Relaxed structures: Ba3SiO5

In Ba3SiO5, one Si atom in 4 was replaced by Al, Sb or Bi. All runs used one cell of 36 atoms, in which the atoms and the lattice relaxed.

Ba3SiO5 (P-43m), relaxed in r2SCAN:
{"group": "P-43m", "cell": {"a": 5.489}, "sites": [["Ba", "3c", 0, 0.5, 0.5], ["O", "1b", 0.5, 0.5, 0.5], ["O", "4e", 0.173, 0.173, 0.827], ["Si", "1a", 0, 0, 0]]}

Ba3SiO5 (P-43m), relaxed in r2SCAN+D4:
{"group": "P-43m", "cell": {"a": 5.475}, "sites": [["Ba", "3c", 0, 0.5, 0.5], ["O", "1b", 0.5, 0.5, 0.5], ["O", "4e", 0.1733, 0.1733, 0.8267], ["Si", "1a", 0, 0, 0]]}

Al substituting for Si in Ba3SiO5 (P-43m), 1 in 4, spin-polarized, relaxed in r2SCAN:
{"group": "I-43m", "cell": {"a": 10.982}, "sites": [["Al", "2a", 0, 0, 0], ["Ba", "24g", 0.0014, 0.2489, 0.7511], ["O", "8c", 0.0936, 0.0936, 0.9064], ["O", "8c", 0.2458, 0.2458, 0.2458], ["O", "24g", 0.0865, 0.0865, 0.4134], ["Si", "6b", 0, 0, 0.5]]}

Al substituting for Si in Ba3SiO5 (P-43m), 1 in 4, spin-polarized, relaxed in PBEsol:
{"group": "I-43m", "cell": {"a": 10.895}, "sites": [["Al", "2a", 0, 0, 0], ["Ba", "24g", 0.0014, 0.2489, 0.7511], ["O", "8c", 0.0946, 0.0946, 0.9054], ["O", "8c", 0.2458, 0.2458, 0.2458], ["O", "24g", 0.0876, 0.0876, 0.4122], ["Si", "6b", 0, 0, 0.5]]}

Al substituting for Si in Ba3SiO5 (P-43m), 1 in 4, spin-polarized, relaxed in r2SCAN+D4:
{"group": "I-43m", "cell": {"a": 10.954}, "sites": [["Al", "2a", 0, 0, 0], ["Ba", "24g", 0.0014, 0.2489, 0.7511], ["O", "8c", 0.0937, 0.0937, 0.9063], ["O", "8c", 0.2459, 0.2459, 0.2459], ["O", "24g", 0.0867, 0.0867, 0.4132], ["Si", "6b", 0, 0, 0.5]]}

Sb substituting for Si in Ba3SiO5 (P-43m), 1 in 4, spin-polarized, relaxed in r2SCAN:
{"group": "I-43m", "cell": {"a": 11.113}, "sites": [["Ba", "24g", 0.0028, 0.255, 0.255], ["O", "8c", 0.1025, 0.1025, 0.8975], ["O", "8c", 0.2416, 0.2416, 0.2416], ["O", "24g", 0.0856, 0.0856, 0.4144], ["Sb", "2a", 0, 0, 0], ["Si", "6b", 0, 0, 0.5]]}

Sb substituting for Si in Ba3SiO5 (P-43m), 1 in 4, spin-polarized, relaxed in PBEsol:
{"group": "I-43m", "cell": {"a": 11.027}, "sites": [["Ba", "24g", 0.0033, 0.255, 0.255], ["O", "8c", 0.1038, 0.1038, 0.8962], ["O", "8c", 0.2412, 0.2412, 0.2412], ["O", "24g", 0.0866, 0.0866, 0.4134], ["Sb", "2a", 0, 0, 0], ["Si", "6b", 0, 0, 0.5]]}

Sb substituting for Si in Ba3SiO5 (P-43m), 1 in 4, spin-polarized, relaxed in r2SCAN+D4:
{"group": "I-43m", "cell": {"a": 11.084}, "sites": [["Ba", "24g", 0.0027, 0.255, 0.255], ["O", "8c", 0.1026, 0.1026, 0.8974], ["O", "8c", 0.2418, 0.2418, 0.2418], ["O", "24g", 0.0857, 0.0857, 0.4142], ["Sb", "2a", 0, 0, 0], ["Si", "6b", 0, 0, 0.5]]}

Sb substituting for Si in Ba3SiO5 (P-43m), 1 in 4, spin-polarized, relaxed in HSE06:
{"group": "I-43m", "cell": {"a": 11.103}, "sites": [["Ba", "24g", 0.0033, 0.2548, 0.2548], ["O", "8c", 0.1021, 0.1021, 0.8979], ["O", "8c", 0.2404, 0.2404, 0.2404], ["O", "24g", 0.0854, 0.4143, 0.5857], ["Sb", "2a", 0, 0, 0], ["Si", "6b", 0, 0, 0.5]]}

Bi substituting for Si in Ba3SiO5 (P-43m), 1 in 4, spin-polarized, relaxed in r2SCAN:
{"group": "I-43m", "cell": {"a": 11.146}, "sites": [["Ba", "24g", 0.0032, 0.2561, 0.2561], ["Bi", "2a", 0, 0, 0], ["O", "8c", 0.1085, 0.1085, 0.8915], ["O", "8c", 0.2386, 0.2386, 0.2386], ["O", "24g", 0.0853, 0.0853, 0.4146], ["Si", "6b", 0, 0, 0.5]]}

Bi substituting for Si in Ba3SiO5 (P-43m), 1 in 4, spin-polarized, relaxed in PBEsol:
{"group": "I-43m", "cell": {"a": 11.057}, "sites": [["Ba", "24g", 0.0035, 0.256, 0.256], ["Bi", "2a", 0, 0, 0], ["O", "8c", 0.1098, 0.1098, 0.8902], ["O", "8c", 0.2386, 0.2386, 0.2386], ["O", "24g", 0.0864, 0.0864, 0.4135], ["Si", "6b", 0, 0, 0.5]]}

Bi substituting for Si in Ba3SiO5 (P-43m), 1 in 4, spin-polarized, relaxed in r2SCAN+D4:
{"group": "I-43m", "cell": {"a": 11.117}, "sites": [["Ba", "24g", 0.0031, 0.2561, 0.2561], ["Bi", "2a", 0, 0, 0], ["O", "8c", 0.1086, 0.1086, 0.8914], ["O", "8c", 0.2388, 0.2388, 0.2388], ["O", "24g", 0.0854, 0.0854, 0.4144], ["Si", "6b", 0, 0, 0.5]]}

Bi substituting for Si in Ba3SiO5 (P-43m), 1 in 4, spin-polarized, relaxed in HSE06:
{"group": "I-43m", "cell": {"a": 11.138}, "sites": [["Ba", "24g", 0.0039, 0.2559, 0.2559], ["Bi", "2a", 0, 0, 0], ["O", "8c", 0.1078, 0.1078, 0.8922], ["O", "8c", 0.2369, 0.2369, 0.2369], ["O", "24g", 0.0851, 0.4146, 0.5854], ["Si", "6b", 0, 0, 0.5]]}
